Relaxed structures: NbNiSi

In NbNiSi, every Nb atom was replaced by V or Zr. Each began in the structure of NbNiSi, and the atoms and the lattice relaxed within its symmetry.

NbNiSi (Imma), relaxed in rev-vdW-DF2 (VASP):
{"group": "Imma", "cell": {"a": 4.786, "b": 4.908, "c": 6.682}, "sites": [["Nb", "4e", 0, 0.25, 0.3706], ["Ni", "4d", 0.25, 0.25, 0.75], ["Si", "4a", 0, 0, 0]]}

NbNiSi (Imma), relaxed in SCAN (VASP):
{"group": "Imma", "cell": {"a": 4.761, "b": 4.89, "c": 6.642}, "sites": [["Nb", "4e", 0, 0.25, 0.3707], ["Ni", "4d", 0.25, 0.25, 0.75], ["Si", "4a", 0, 0, 0]]}

NbNiSi (Imma), relaxed in HSE06 (our DFT code):
{"group": "Imma", "cell": {"a": 4.744, "b": 4.899, "c": 6.667}, "sites": [["Nb", "4e", 0, 0.25, 0.3697], ["Ni", "4d", 0.25, 0.25, 0.75], ["Si", "4a", 0, 0, 0]]}

NbNiSi (Imma), relaxed in HISS (our DFT code):
{"group": "Imma", "cell": {"a": 4.727, "b": 4.882, "c": 6.642}, "sites": [["Nb", "4e", 0, 0.25, 0.3698], ["Ni", "4d", 0.25, 0.25, 0.75], ["Si", "4a", 0, 0, 0]]}

VNiSi (Imma), relaxed in PBEsol (our DFT code):
{"group": "Imma", "cell": {"a": 4.584, "b": 4.74, "c": 6.369}, "sites": [["Ni", "4d", 0.25, 0.25, 0.75], ["Si", "4a", 0, 0, 0], ["V", "4e", 0, 0.25, 0.3688]]}

VNiSi (Imma), relaxed in BEEF-vdW (VASP):
{"group": "Imma", "cell": {"a": 4.639, "b": 4.788, "c": 6.442}, "sites": [["Ni", "4d", 0.25, 0.25, 0.75], ["Si", "4a", 0, 0, 0], ["V", "4e", 0, 0.25, 0.3681]]}

VNiSi (Imma), relaxed in rev-vdW-DF2 (VASP):
{"group": "Imma", "cell": {"a": 4.611, "b": 4.775, "c": 6.406}, "sites": [["Ni", "4d", 0.25, 0.25, 0.75], ["Si", "4a", 0, 0, 0], ["V", "4e", 0, 0.25, 0.3683]]}

VNiSi (Imma), relaxed in SCAN (VASP):
{"group": "Imma", "cell": {"a": 4.579, "b": 4.749, "c": 6.353}, "sites": [["Ni", "4d", 0.25, 0.25, 0.75], ["Si", "4a", 0, 0, 0], ["V", "4e", 0, 0.25, 0.3686]]}

VNiSi (Imma), relaxed in HSE06 (our DFT code):
{"group": "Imma", "cell": {"a": 4.554, "b": 4.767, "c": 6.362}, "sites": [["Ni", "4d", 0.25, 0.25, 0.75], ["Si", "4a", 0, 0, 0], ["V", "4e", 0, 0.25, 0.3665]]}

VNiSi (Imma), relaxed in HISS (our DFT code):
{"group": "Imma", "cell": {"a": 4.529, "b": 4.75, "c": 6.321}, "sites": [["Ni", "4d", 0.25, 0.25, 0.75], ["Si", "4a", 0, 0, 0], ["V", "4e", 0, 0.25, 0.3666]]}

ZrNiSi (Imma), relaxed in PBEsol (our DFT code):
{"group": "Imma", "cell": {"a": 4.907, "b": 4.998, "c": 6.881}, "sites": [["Ni", "4d", 0.25, 0.25, 0.75], ["Si", "4a", 0, 0, 0], ["Zr", "4e", 0, 0.25, 0.3738]]}

ZrNiSi (Imma), relaxed in BEEF-vdW (VASP):
{"group": "Imma", "cell": {"a": 4.968, "b": 5.053, "c": 6.97}, "sites": [["Ni", "4d", 0.25, 0.25, 0.75], ["Si", "4a", 0, 0, 0], ["Zr", "4e", 0, 0.25, 0.3734]]}

ZrNiSi (Imma), relaxed in rev-vdW-DF2 (VASP):
{"group": "Imma", "cell": {"a": 4.937, "b": 5.034, "c": 6.93}, "sites": [["Ni", "4d", 0.25, 0.25, 0.75], ["Si", "4a", 0, 0, 0], ["Zr", "4e", 0, 0.25, 0.3737]]}

ZrNiSi (Imma), relaxed in SCAN (VASP):
{"group": "Imma", "cell": {"a": 4.92, "b": 5.013, "c": 6.905}, "sites": [["Ni", "4d", 0.25, 0.25, 0.75], ["Si", "4a", 0, 0, 0], ["Zr", "4e", 0, 0.25, 0.3746]]}

ZrNiSi (Imma), relaxed in HSE06 (our DFT code):
{"group": "Imma", "cell": {"a": 4.905, "b": 5.024, "c": 6.935}, "sites": [["Ni", "4d", 0.25, 0.25, 0.75], ["Si", "4a", 0, 0, 0], ["Zr", "4e", 0, 0.25, 0.3749]]}

ZrNiSi (Imma), relaxed in HISS (our DFT code):
{"group": "Imma", "cell": {"a": 4.893, "b": 5.006, "c": 6.918}, "sites": [["Ni", "4d", 0.25, 0.25, 0.75], ["Si", "4a", 0, 0, 0], ["Zr", "4e", 0, 0.25, 0.3752]]}

VNiSi (Imma), held on the lattice of NbNiSi, relaxed in r2SCAN (our DFT code):
{"group": "Imma", "cell": {"a": 4.773, "b": 4.893, "c": 6.676}, "sites": [["Ni", "4d", 0.25, 0.25, 0.75], ["Si", "4a", 0, 0, 0], ["V", "4e", 0, 0.25, 0.3673]]}

VNiSi (Imma), held on the lattice of NbNiSi, relaxed in PBEsol (our DFT code):
{"group": "Imma", "cell": {"a": 4.759, "b": 4.876, "c": 6.645}, "sites": [["Ni", "4d", 0.25, 0.25, 0.75], ["Si", "4a", 0, 0, 0], ["V", "4e", 0, 0.25, 0.3672]]}

VNiSi (Imma), held on the lattice of NbNiSi, relaxed in BEEF-vdW (VASP):
{"group": "Imma", "cell": {"a": 4.812, "b": 4.926, "c": 6.719}, "sites": [["Ni", "4d", 0.25, 0.25, 0.75], ["Si", "4a", 0, 0, 0], ["V", "4e", 0, 0.25, 0.3661]]}

VNiSi (Imma), held on the lattice of NbNiSi, relaxed in rev-vdW-DF2 (VASP):
{"group": "Imma", "cell": {"a": 4.786, "b": 4.909, "c": 6.682}, "sites": [["Ni", "4d", 0.25, 0.25, 0.75], ["Si", "4a", 0, 0, 0], ["V", "4e", 0, 0.25, 0.3665]]}

VNiSi (Imma), held on the lattice of NbNiSi, relaxed in SCAN (VASP):
{"group": "Imma", "cell": {"a": 4.762, "b": 4.89, "c": 6.642}, "sites": [["Ni", "4d", 0.25, 0.25, 0.75], ["Si", "4a", 0, 0, 0], ["V", "4e", 0, 0.25, 0.3676]]}

VNiSi (Imma), held on the lattice of NbNiSi, relaxed in HSE06 (our DFT code):
{"group": "Imma", "cell": {"a": 4.745, "b": 4.898, "c": 6.667}, "sites": [["Ni", "4d", 0.25, 0.25, 0.75], ["Si", "4a", 0, 0, 0], ["V", "4e", 0, 0.25, 0.3627]]}

VNiSi (Imma), held on the lattice of NbNiSi, relaxed in HISS (our DFT code):
{"group": "Imma", "cell": {"a": 4.727, "b": 4.882, "c": 6.642}, "sites": [["Ni", "4d", 0.25, 0.25, 0.75], ["Si", "4a", 0, 0, 0], ["V", "4e", 0, 0.25, 0.3615]]}
